Relaxed structures: ZnSnO3

In ZnSnO3, every Sn atom was replaced by Si, Ge or Hf. Each began in the structure of ZnSnO3, and the atoms and the lattice relaxed within its symmetry.

ZnGeO3 (Cm), relaxed in PBE:
{"group": "Cm", "cell": {"a": 12.693, "b": 3.011, "c": 6.18, "beta": 104.56}, "sites": [["Ge", "2a", 0.0942, 0, 0.7996], ["Ge", "2a", 0.3284, 0, 0.6759], ["O", "2a", 0.0088, 0.5, 0.7457], ["O", "2a", 0.1723, 0, 0.0753], ["O", "2a", 0.1747, 0, 0.6018], ["O", "2a", 0.3202, 0.5, 0.4599], ["O", "2a", 0.3482, 0.5, 0.8705], ["O", "2a", 0.4978, 0, 0.2727], ["Zn", "2a", 0.1477, 0.5, 0.2865], ["Zn", "2a", 0.4078, 0.5, 0.2122]]}

ZnGeO3 (Cm), held on the lattice of ZnSnO3, relaxed in PBE:
{"group": "Cm", "cell": {"a": 13.335, "b": 3.264, "c": 6.214, "beta": 103.27}, "sites": [["Ge", "2a", 0.1789, 0.5, 0.3318], ["Ge", "2a", 0.4046, 0.5, 0.1926], ["O", "2a", 0.0059, 0.5, 0.735], ["O", "2a", 0.1485, 0, 0.1367], ["O", "2a", 0.1855, 0, 0.5504], ["O", "2a", 0.3226, 0.5, 0.3878], ["O", "2a", 0.3395, 0.5, 0.9124], ["O", "2a", 0.4753, 0, 0.2451], ["Zn", "2a", 0.0816, 0, 0.7863], ["Zn", "2a", 0.3576, 0, 0.7218]]}
